Relaxed structures: Al2AsSb

Biaxial strain was applied to Al2AsSb in the (001) plane. Positive strain is tensile. The atoms and the rest of the lattice relaxed, so that the only stress is the imposed one.

Al2AsSb (I-42d), relaxed in r2SCAN (VASP):
{"group": "I-42d", "cell": {"a": 5.933, "c": 11.819}, "sites": [["Al", "8d", 0.2234, 0.75, 0.625], ["As", "4b", 0, 0, 0.5], ["Sb", "4a", 0, 0, 0]]}

Al2AsSb (I-42d), relaxed in PBEsol (VASP):
{"group": "I-42d", "cell": {"a": 5.928, "c": 11.806}, "sites": [["Al", "8d", 0.2236, 0.75, 0.625], ["As", "4b", 0, 0, 0.5], ["Sb", "4a", 0, 0, 0]]}

Al2AsSb (I-42d), -1.2% biaxial strain in the (001) plane, relaxed in r2SCAN (VASP):
{"group": "I-42d", "cell": {"a": 5.862, "c": 11.954}, "sites": [["Al", "8d", 0.2231, 0.75, 0.625], ["As", "4b", 0, 0, 0.5], ["Sb", "4a", 0, 0, 0]]}

Al2AsSb (I-42d), -1.2% biaxial strain in the (001) plane, relaxed in PBEsol (VASP):
{"group": "I-42d", "cell": {"a": 5.857, "c": 11.949}, "sites": [["Al", "8d", 0.2233, 0.75, 0.625], ["As", "4b", 0, 0, 0.5], ["Sb", "4a", 0, 0, 0]]}

Al2AsSb (I-42d), +1.2% biaxial strain in the (001) plane, relaxed in r2SCAN (VASP):
{"group": "I-42d", "cell": {"a": 6.004, "c": 11.682}, "sites": [["Al", "8d", 0.2237, 0.75, 0.625], ["As", "4b", 0, 0, 0.5], ["Sb", "4a", 0, 0, 0]]}

Al2AsSb (I-42d), +1.2% biaxial strain in the (001) plane, relaxed in PBEsol (VASP):
{"group": "I-42d", "cell": {"a": 5.999, "c": 11.659}, "sites": [["Al", "8d", 0.2238, 0.75, 0.625], ["As", "4b", 0, 0, 0.5], ["Sb", "4a", 0, 0, 0]]}

Al2AsSb (I-42d), +2.4% biaxial strain in the (001) plane, relaxed in r2SCAN (VASP):
{"group": "I-42d", "cell": {"a": 6.076, "c": 11.541}, "sites": [["Al", "8d", 0.2239, 0.75, 0.625], ["As", "4b", 0, 0, 0.5], ["Sb", "4a", 0, 0, 0]]}

Al2AsSb (I-42d), +2.4% biaxial strain in the (001) plane, relaxed in PBEsol (VASP):
{"group": "I-42d", "cell": {"a": 6.07, "c": 11.507}, "sites": [["Al", "8d", 0.2241, 0.75, 0.625], ["As", "4b", 0, 0, 0.5], ["Sb", "4a", 0, 0, 0]]}

Al2AsSb (I-42d), +2.4% biaxial strain in the (001) plane, other dimensions held, relaxed in r2SCAN (VASP):
{"group": "I-42d", "cell": {"a": 6.076, "c": 11.819}, "sites": [["Al", "8d", 0.224, 0.75, 0.625], ["As", "4b", 0, 0, 0.5], ["Sb", "4a", 0, 0, 0]]}

Al2AsSb (I-42d), +2.4% biaxial strain in the (001) plane, other dimensions held, relaxed in PBEsol (VASP):
{"group": "I-42d", "cell": {"a": 6.07, "c": 11.806}, "sites": [["Al", "8d", 0.2242, 0.75, 0.625], ["As", "4b", 0, 0, 0.5], ["Sb", "4a", 0, 0, 0]]}
